Relaxed structures from a DFT study of Co on Mg's site in MgO (Fm-3m); neutral

They can include metastable forms, forms that only their symmetry keeps from distorting, and reference structures, such as a clean host or a free molecule. Many lattices were held, and may come from another functional.

A supercell with the defect (1 Co, 31 Mg and 32 O atoms, net moment 3 μB), relaxed in r2SCAN:
64
Lattice="0 8.3859 0 -8.3859 0 0 0 0 8.3859" pbc="T T T"
O -6.285 0 0
Mg -4.193 0 0
O -2.101 0 0
Co 0 0 0
Mg -6.299 2.098 0
O -4.193 2.092 0
Mg -2.086 2.098 0
O 0 2.155 0
O -6.28 4.193 0
Mg -4.193 4.193 0
O -2.105 4.193 0
Mg 0 4.193 0
O 0 6.231 0
Mg -6.299 6.288 0
O -4.193 6.294 0
Mg -2.086 6.288 0
Mg -6.287 0 2.098
O -4.193 0 2.094
Mg -2.098 0 2.098
O 0 0 2.101
O -6.29 2.093 2.095
Mg -4.193 2.098 2.094
O -2.095 2.093 2.095
Mg 0 2.098 2.086
Mg -6.29 4.193 2.095
O -4.193 4.193 2.098
Mg -2.095 4.193 2.095
O 0 4.193 2.105
O -6.29 6.293 2.095
Mg -4.193 6.288 2.094
O -2.095 6.294 2.095
Mg 0 6.288 2.086
O -6.291 0 4.193
Mg -4.193 0 4.193
O -2.094 0 4.193
Mg 0 0 4.193
Mg -6.291 2.098 4.193
O -4.193 2.095 4.193
Mg -2.094 2.098 4.193
O 0 2.092 4.193
O -6.288 4.193 4.193
Mg -4.193 4.193 4.193
O -2.098 4.193 4.193
Mg 0 4.193 4.193
Mg -6.291 6.288 4.193
O -4.193 6.292 4.193
Mg -2.094 6.288 4.193
O 0 6.294 4.193
Mg -6.287 0 6.288
O -4.193 0 6.292
Mg -2.098 0 6.288
O 0 0 6.285
O -6.29 2.093 6.291
Mg -4.193 2.098 6.292
O -2.095 2.093 6.291
Mg 0 2.098 6.3
Mg -6.29 4.193 6.291
O -4.193 4.193 6.288
Mg -2.095 4.193 6.291
O 0 4.193 6.281
O -6.29 6.294 6.291
Mg -4.193 6.288 6.292
O -2.095 6.294 6.291
Mg 0 6.288 6.3

A supercell with the defect (1 Co, 107 Mg and 108 O atoms, net moment 3 μB), relaxed in r2SCAN:
216
Lattice="0 12.5789 0 -12.5789 0 0 0 0 12.5789" pbc="T T T"
O -10.456 0.001 -0.001
Mg -8.375 0.001 0
O -6.289 0 0
Mg -4.203 0 0
O -2.122 -0.001 0.001
Co 0 0 0
Mg -10.485 2.094 0
O -8.384 2.098 0
Mg -6.289 2.099 0
O -4.194 2.097 0
Mg -2.095 2.095 0.002
O 0.001 2.123 0.001
O -10.481 4.195 0
Mg -8.386 4.193 0
O -6.289 4.194 0
Mg -4.193 4.193 0
O -2.097 4.194 0
Mg 0.001 4.203 0.001
Mg -10.48 6.29 0
O -8.385 6.29 0
Mg -6.289 6.289 0
O -4.194 6.289 0
Mg -2.099 6.289 0
O 0 6.289 0
O -10.482 8.385 0
Mg -8.386 8.386 0
O -6.289 8.385 0
Mg -4.193 8.386 0
O -2.097 8.384 0
Mg 0 8.376 -0.001
O -8.385 10.482 0
Mg -6.289 10.48 0
O -4.194 10.481 0
Mg -2.094 10.485 0
O -0.001 10.456 -0.001
Mg -10.484 0.002 2.095
O -8.385 0 2.097
Mg -6.289 0 2.099
O -4.194 0 2.097
Mg -2.094 0 2.094
O -0.001 0.001 2.122
O -10.484 2.095 2.095
Mg -8.386 2.097 2.096
O -6.289 2.097 2.097
Mg -4.193 2.096 2.096
O -2.094 2.095 2.095
Mg 0 2.094 2.094
Mg -10.483 4.193 2.096
O -8.386 4.193 2.097
Mg -6.289 4.193 2.097
O -4.192 4.193 2.097
Mg -2.096 4.193 2.096
O 0 4.195 2.097
O -10.482 6.29 2.097
Mg -8.386 6.29 2.097
O -6.289 6.29 2.097
Mg -4.193 6.289 2.097
O -2.097 6.289 2.097
Mg 0 6.29 2.099
Mg -10.483 8.387 2.096
O -8.386 8.387 2.096
Mg -6.289 8.386 2.097
O -4.193 8.386 2.097
Mg -2.096 8.386 2.096
O 0 8.385 2.097
O -10.485 10.485 2.094
Mg -8.387 10.483 2.096
O -6.29 10.482 2.096
Mg -4.193 10.483 2.096
O -2.095 10.484 2.095
Mg -0.002 10.484 2.095
O -10.482 0 4.194
Mg -8.386 0 4.193
O -6.289 0 4.194
Mg -4.193 0 4.193
O -2.097 0 4.194
Mg 0 0.001 4.203
Mg -10.483 2.097 4.193
O -8.386 2.097 4.193
Mg -6.289 2.097 4.193
O -4.193 2.097 4.193
Mg -2.096 2.096 4.193
O 0 2.098 4.195
O -10.482 4.193 4.193
Mg -8.386 4.193 4.193
O -6.289 4.193 4.193
Mg -4.193 4.193 4.193
O -2.097 4.193 4.193
Mg 0 4.193 4.193
Mg -10.482 6.29 4.193
O -8.386 6.29 4.193
Mg -6.289 6.29 4.193
O -4.193 6.289 4.193
Mg -2.097 6.289 4.193
O 0 6.29 4.194
O -10.482 8.387 4.192
Mg -8.386 8.386 4.193
O -6.29 8.386 4.193
Mg -4.193 8.386 4.193
O -2.097 8.386 4.193
Mg 0 8.386 4.193
Mg -10.483 10.483 4.192
O -8.387 10.483 4.192
Mg -6.29 10.482 4.193
O -4.193 10.482 4.193
Mg -2.096 10.483 4.193
O 0 10.482 4.194
Mg -10.48 0 6.289
O -8.385 0 6.289
Mg -6.289 0 6.289
O -4.194 0 6.29
Mg -2.099 0 6.29
O 0 0 6.289
O -10.482 2.097 6.289
Mg -8.386 2.097 6.289
O -6.289 2.097 6.29
Mg -4.193 2.097 6.29
O -2.096 2.097 6.29
Mg 0 2.099 6.29
Mg -10.482 4.193 6.289
O -8.386 4.193 6.289
Mg -6.289 4.193 6.29
O -4.193 4.193 6.29
Mg -2.096 4.193 6.29
O 0 4.194 6.29
O -10.482 6.29 6.289
Mg -8.386 6.29 6.289
O -6.289 6.289 6.289
Mg -4.193 6.289 6.289
O -2.097 6.289 6.29
Mg 0 6.289 6.289
Mg -10.482 8.386 6.289
O -8.386 8.386 6.289
Mg -6.289 8.386 6.289
O -4.193 8.386 6.289
Mg -2.097 8.386 6.289
O 0 8.385 6.289
O -10.482 10.482 6.289
Mg -8.386 10.482 6.289
O -6.289 10.482 6.289
Mg -4.193 10.482 6.289
O -2.097 10.482 6.289
Mg 0 10.48 6.289
O -10.481 0 8.384
Mg -8.386 0 8.386
O -6.289 0 8.385
Mg -4.193 0 8.386
O -2.097 0 8.385
Mg 0 0 8.375
Mg -10.482 2.096 8.386
O -8.386 2.097 8.386
Mg -6.289 2.097 8.386
O -4.192 2.096 8.387
Mg -2.096 2.096 8.387
O 0 2.097 8.385
O -10.482 4.193 8.386
Mg -8.386 4.193 8.386
O -6.289 4.193 8.386
Mg -4.193 4.193 8.386
O -2.096 4.192 8.387
Mg 0 4.193 8.386
Mg -10.482 6.289 8.386
O -8.386 6.289 8.386
Mg -6.289 6.289 8.386
O -4.193 6.289 8.386
Mg -2.097 6.289 8.386
O 0 6.289 8.385
O -10.482 8.386 8.386
Mg -8.386 8.386 8.386
O -6.289 8.386 8.386
Mg -4.193 8.386 8.386
O -2.097 8.386 8.386
Mg 0 8.386 8.386
Mg -10.483 10.483 8.386
O -8.386 10.482 8.386
Mg -6.289 10.482 8.386
O -4.193 10.482 8.386
Mg -2.096 10.482 8.386
O 0 10.481 8.384
Mg -10.485 0 10.485
O -8.384 0 10.481
Mg -6.289 0 10.48
O -4.194 0 10.482
O 0.001 -0.001 10.457
Mg -12.576 2.095 10.484
O -10.484 2.095 10.484
Mg -8.386 2.096 10.483
O -6.289 2.097 10.482
Mg -4.192 2.096 10.483
O -2.094 2.094 10.485
Mg -10.482 4.193 10.483
O -8.386 4.193 10.482
Mg -6.289 4.193 10.482
O -4.192 4.192 10.482
Mg -2.096 4.192 10.483
O 0 4.194 10.482
O -10.482 6.289 10.482
Mg -8.386 6.289 10.482
O -6.289 6.289 10.482
Mg -4.193 6.289 10.482
O -2.096 6.289 10.482
Mg 0 6.289 10.48
Mg -10.483 8.386 10.482
O -8.386 8.386 10.482
Mg -6.289 8.386 10.482
O -4.193 8.386 10.482
Mg -2.096 8.386 10.483
O 0 8.384 10.481
O -10.484 10.484 10.484
Mg -8.386 10.483 10.482
O -6.289 10.482 10.482
Mg -4.193 10.482 10.483
O -2.095 10.484 10.484
Mg 0 10.485 10.485
Mg -2.095 12.577 10.484
Mg -10.484 10.484 12.577

A supercell with the defect (1 Co, 31 Mg and 32 O atoms, net moment 3 μB), relaxed in HSE06 with r2SCAN's correction to the forces for the k-mesh:
64
Lattice="0 8.3936 0 -8.3936 0 0 0 0 8.3936" pbc="T T T"
O -6.273 0 0
Mg -4.196 0 0
O -2.12 0 0
Co 0 0 0
Mg -6.295 2.099 0.002
O -4.197 2.1 0
Mg -2.097 2.097 0
O 0 2.121 0.001
O -6.294 4.197 0
Mg -4.197 4.197 0
O -2.099 4.197 0
Mg 0 4.197 0
Mg -6.296 6.297 0
O -4.196 6.294 0
O 0.001 6.273 0
Mg -6.296 0 2.097
O -4.196 0 2.1
Mg -2.098 0.002 2.098
O 0.001 0 2.12
O -6.296 2.097 2.097
Mg -4.197 2.098 2.098
O -2.097 2.097 2.097
Mg 0 2.097 2.097
Mg -6.295 4.197 2.098
O -4.196 4.197 2.099
Mg -2.098 4.197 2.098
O 0 4.197 2.1
Mg -8.391 6.295 2.098
O -6.296 6.297 2.097
Mg -4.196 6.296 2.098
O -2.096 6.298 2.096
O -6.294 0 4.197
Mg -4.197 0 4.197
O -2.099 0 4.197
Mg 0 0 4.197
Mg -6.296 2.098 4.197
O -4.197 2.099 4.197
Mg -2.098 2.098 4.197
O 0 2.1 4.197
O -6.294 4.197 4.197
Mg -4.197 4.197 4.197
O -2.099 4.197 4.197
Mg 0 4.197 4.197
Mg -6.295 6.296 4.197
O -4.196 6.295 4.197
Mg -2.097 6.296 4.197
O 0 6.294 4.197
O -4.197 0 6.294
Mg -2.097 0 6.297
O 0 0 6.273
O -6.297 2.096 6.297
Mg -4.197 2.098 6.296
O -2.097 2.097 6.297
Mg -0.001 2.099 6.295
Mg -6.296 4.197 6.296
O -4.197 4.197 6.295
Mg -2.098 4.197 6.296
O 0 4.197 6.294
O -6.296 6.297 6.297
Mg -4.196 6.296 6.296
O -2.097 6.297 6.296
Mg 0 6.297 6.297
Mg -6.295 8.392 6.295
Mg -2.098 6.295 8.392

A supercell with the defect (1 Co, 31 Mg and 32 O atoms, net moment 3 μB), relaxed in PBEsol with r2SCAN's correction to the forces for the k-mesh:
64
Lattice="0 8.4158 0 -8.4158 0 0 0 0 8.4158" pbc="T T T"
O -6.287 0 0
Mg -4.208 0 0
O -2.128 0 0
Co 0 0 0
O -4.208 2.105 0
Mg -2.102 2.098 0.002
O 0 2.107 0
O -6.315 4.208 0
Mg -4.208 4.208 0
O -2.1 4.208 0
Mg 0 4.208 0
O -4.208 6.311 0
Mg -2.102 6.318 0.002
O 0 6.31 0
Mg -6.317 0 2.099
O -4.208 0 2.104
Mg -2.095 0 2.096
O 0 0 2.128
O -6.315 2.103 2.101
Mg -4.208 2.102 2.104
O -2.102 2.103 2.102
Mg -0.002 2.098 2.103
Mg -6.313 4.208 2.103
O -4.208 4.208 2.104
Mg -2.103 4.208 2.104
O 0 4.208 2.1
O -6.315 6.313 2.101
Mg -4.208 6.314 2.104
O -2.102 6.313 2.102
Mg -0.002 6.318 2.103
O -6.311 0 4.208
Mg -4.208 0 4.208
O -2.104 0 4.208
Mg 0 0 4.208
Mg -6.312 2.102 4.208
O -4.208 2.105 4.208
Mg -2.103 2.102 4.208
O 0 2.105 4.208
O -6.312 4.208 4.208
Mg -4.208 4.208 4.208
O -2.103 4.208 4.208
Mg 0 4.208 4.208
Mg -6.312 6.314 4.208
O -4.208 6.311 4.208
Mg -2.103 6.314 4.208
O 0 6.311 4.208
Mg -6.32 0 6.32
O -4.207 0 6.311
Mg -2.098 0 6.317
O 0 0 6.287
Mg -8.414 2.098 6.313
O -6.314 2.103 6.314
Mg -4.207 2.102 6.312
O -2.101 2.103 6.315
Mg -6.312 4.208 6.312
O -4.208 4.208 6.312
Mg -2.103 4.208 6.313
O 0 4.208 6.316
Mg -8.414 6.318 6.313
O -6.314 6.314 6.314
Mg -4.207 6.314 6.312
O -2.1 6.313 6.315
Mg -6.313 2.098 8.414
Mg -6.313 6.318 8.414
